Relaxed structures: Sn3SiGe4

One point defect at a time was put into Sn3SiGe4: Sn-on-Si antisite; Sn vacancy (site 2 of 3); Sn vacancy (site 3 of 3). The perfect cell has 32 atoms. Its lattice was held, and the atoms relaxed.

Sn3SiGe4 (Cm), relaxed in r2SCAN:
{"group": "Cm", "cell": {"a": 15.597, "b": 4.234, "c": 7.31, "beta": 117.22}, "sites": [["Ge", "2a", 0.031, 0.5, 0.2058], ["Ge", "2a", 0.0343, 0, 0.6915], ["Ge", "2a", 0.2879, 0.5, 0.1412], ["Ge", "2a", 0.4723, 0.5, 0.3116], ["Si", "2a", 0.2089, 0.5, 0.361], ["Sn", "2a", 0.2228, 0, 0.9035], ["Sn", "2a", 0.2717, 0, 0.5844], ["Sn", "2a", 0.4712, 0, 0.8009]]}

A neutral Sn-on-Si antisite in Sn3SiGe4 (Cm), 32-atom cell, relaxed in r2SCAN:
32
Lattice="-3.4369 4.2343 6.4518 -3.4369 -4.2343 6.4518 12.3241 -4.2343 6.3657" pbc="T T T"
Ge -0.833 0 2.356
Ge 1.392 0 3.624
Ge 5.193 -2.117 3.987
Sn -2.533 -2.094 5.511
Sn -2.533 2.094 5.511
Si 1.361 0 6.061
Sn 7.914 -4.234 6.642
Sn -0.061 -2.004 6.712
Sn -0.061 2.004 6.712
Ge 3.467 0 7.355
Ge 3.634 -4.234 7.462
Ge 3.648 -2.095 8.817
Ge -4.277 0 8.767
Sn 7.197 -4.234 9.313
Sn -0.645 -2.117 9.381
Sn -0.645 2.117 9.381
Ge -2.056 0 9.938
Ge 5.862 -6.372 10.059
Ge 5.862 -2.097 10.059
Ge 9.602 -4.234 10.341
Ge 1.756 -2.117 10.439
Sn 1.974 0 11.946
Sn 1.942 -4.234 11.953
Si 5.789 -6.35 12.476
Si 5.789 -2.119 12.476
Sn -2.06 0 12.545
Sn 4.461 -4.234 13.106
Ge 7.89 -6.356 13.734
Ge 7.89 -2.113 13.734
Ge 0.211 -2.14 15.269
Sn 3.834 -4.234 15.801
Ge 6.239 -4.234 16.838

A neutral Sn-on-Si antisite in Sn3SiGe4 (Cm), 32-atom cell, relaxed in PBE:
32
Lattice="-3.4825 4.2933 6.5378 -3.4825 -4.2933 6.5378 12.4516 -4.2933 6.4314" pbc="T T T"
Ge -0.863 0 2.381
Ge 1.394 0 3.667
Ge 5.242 -2.145 4.039
Sn -2.568 -2.12 5.582
Sn -2.568 2.12 5.582
Si 1.376 0 6.133
Sn 8.007 -4.293 6.719
Sn -0.06 -2.029 6.794
Sn -0.06 2.029 6.794
Ge 3.502 0 7.442
Ge 3.686 -4.293 7.563
Ge 3.663 -2.119 8.922
Ge -4.353 0 8.874
Sn 7.245 -4.293 9.417
Sn -0.668 -2.148 9.498
Sn -0.668 2.148 9.498
Ge -2.098 0 10.06
Ge 5.908 -6.465 10.185
Ge 5.908 -2.121 10.185
Ge 9.683 -4.293 10.46
Ge 1.76 -2.148 10.576
Sn 1.957 -4.293 12.106
Sn 1.986 0 12.093
Si 5.842 -6.44 12.628
Si 5.842 -2.147 12.628
Sn -2.081 0 12.706
Sn 4.511 -4.293 13.272
Ge 7.967 -6.446 13.9
Ge 7.967 -2.141 13.9
Ge 0.181 -2.175 15.46
Sn 3.856 -4.293 15.999
Ge 6.29 -4.293 17.054

A neutral Sn vacancy (site 2 of 3) in Sn3SiGe4 (Cm), 32-atom cell, relaxed in r2SCAN:
31
Lattice="-3.4369 4.2343 6.4518 -3.4369 -4.2343 6.4518 12.3241 -4.2343 6.3657" pbc="T T T"
Ge -0.87 0.024 2.44
Ge 1.388 -0.038 3.6
Ge 5.134 -2.117 3.669
Sn -2.557 -2.117 5.547
Si 1.329 -0.076 6.009
Sn -2.177 2.117 6.021
Sn 7.865 -4.207 6.69
Sn -0.058 -2.117 6.73
Ge 3.448 -4.199 7.227
Ge 3.448 -0.035 7.227
Ge 3.612 -2.117 8.73
Ge -4.307 -0.024 8.892
Sn -0.756 2.117 8.881
Sn 7.303 -4.17 9.433
Sn -0.651 -2.117 9.431
Ge 5.923 -6.351 10.046
Ge 5.797 -2.117 10.078
Ge -2.049 0.038 10.051
Ge 1.787 -2.117 10.421
Ge 9.721 -4.097 10.592
Sn 1.936 -4.316 11.821
Sn 1.936 0.082 11.821
Si 5.778 -6.351 12.478
Si 5.736 -2.117 12.508
Si -2.108 0.076 12.461
Sn 4.428 -4.262 13.142
Ge 7.869 -6.351 13.793
Ge 7.84 -2.117 13.844
Ge 0.276 -2.117 15.098
Sn 3.866 -4.299 15.884
Ge 6.284 -4.372 17.043

A neutral Sn vacancy (site 2 of 3) in Sn3SiGe4 (Cm), 32-atom cell, relaxed in PBE:
31
Lattice="-3.4825 4.2933 6.5378 -3.4825 -4.2933 6.5378 12.4516 -4.2933 6.4314" pbc="T T T"
Ge -0.853 0.024 2.456
Ge 1.417 -0.023 3.667
Ge 5.193 -2.147 3.759
Sn -2.528 -2.147 5.638
Si 1.223 0.143 6.118
Sn -2.126 2.147 6.099
Sn 0.079 -2.147 6.732
Sn 7.938 -4.272 6.755
Ge 3.405 -4.282 7.326
Ge 3.405 -0.011 7.326
Ge 3.6 -2.147 8.833
Ge -4.335 -0.024 8.994
Sn -0.76 2.147 9.026
Sn -0.688 -2.147 9.445
Sn 7.393 -4.227 9.548
Ge 5.974 -6.44 10.177
Ge 5.835 -2.147 10.185
Ge -2.065 0.023 10.204
Ge 1.748 -2.147 10.545
Ge 9.845 -4.159 10.705
Sn 1.9 -4.356 11.999
Sn 1.9 0.062 11.999
Si 5.834 -6.44 12.633
Si 5.804 -2.147 12.648
Si -2.26 -0.143 12.656
Sn 4.455 -4.315 13.293
Ge 7.955 -6.44 13.939
Ge 7.945 -2.147 13.978
Ge 0.257 -2.147 15.313
Sn 3.91 -4.36 16.086
Ge 6.362 -4.427 17.243

A neutral Sn vacancy (site 3 of 3) in Sn3SiGe4 (Cm), 32-atom cell, spin-polarized, relaxed in r2SCAN:
31
Lattice="-3.4369 4.2343 6.4518 -3.4369 -4.2343 6.4518 12.3241 -4.2343 6.3657" pbc="T T T"
Ge -0.832 0.039 2.485
Ge 5.009 -2.117 3.419
Ge 1.421 -0.062 3.669
Sn -2.505 -2.117 5.573
Sn -2.432 2.117 5.885
Si 1.328 0.043 6.11
Sn 7.818 -4.175 6.577
Sn 0.035 -2.117 6.721
Ge 3.524 -4.203 7.214
Ge 3.524 -0.031 7.214
Sn 0.155 2.117 7.285
Ge 3.652 -2.117 8.693
Ge -4.269 -0.039 8.937
Sn 7.29 -4.187 9.334
Sn -0.658 -2.117 9.402
Ge 5.916 -6.351 9.992
Ge 5.819 -2.117 10.035
Ge -2.016 0.062 10.121
Ge 1.792 -2.117 10.359
Ge 9.658 -4.146 10.532
Sn 1.884 -4.373 11.681
Sn 1.884 0.138 11.681
Si 5.826 -6.351 12.429
Si 5.706 -2.117 12.472
Si -2.109 -0.042 12.562
Sn 4.381 -4.293 13.028
Ge 7.888 -6.351 13.796
Ge 7.772 -2.117 13.889
Ge 0.316 -2.117 15.069
Sn 3.853 -4.282 15.786
Ge 6.221 -4.323 16.983

A neutral Sn vacancy (site 3 of 3) in Sn3SiGe4 (Cm), 32-atom cell, spin-polarized, relaxed in PBE:
31
Lattice="-3.4825 4.2933 6.5378 -3.4825 -4.2933 6.5378 12.4516 -4.2933 6.4314" pbc="T T T"
Ge -0.814 0.026 2.504
Ge 5.012 -2.147 3.466
Ge 1.482 -0.177 3.707
Sn -2.518 -2.147 5.651
Sn -2.473 2.147 5.928
Si 1.329 0.027 6.181
Sn 7.902 -4.236 6.648
Sn 0.036 -2.147 6.868
Ge 3.539 -4.264 7.313
Ge 3.539 -0.03 7.313
Sn 0.149 2.147 7.333
Ge 3.672 -2.147 8.803
Ge -4.297 -0.026 9.042
Sn 7.36 -4.251 9.445
Sn -0.736 -2.147 9.576
Ge 5.961 -6.44 10.118
Ge 5.873 -2.147 10.152
Ge -2 0.177 10.244
Ge 1.779 -2.147 10.488
Ge 9.77 -4.216 10.637
Sn 1.877 -4.431 11.834
Sn 1.877 0.138 11.834
Si 5.874 -6.44 12.585
Si 5.751 -2.147 12.615
Si -2.153 -0.027 12.719
Sn 4.419 -4.351 13.186
Ge 7.967 -6.44 13.957
Ge 7.838 -2.147 14.037
Ge 0.273 -2.147 15.276
Sn 3.877 -4.336 15.982
Ge 6.287 -4.371 17.175
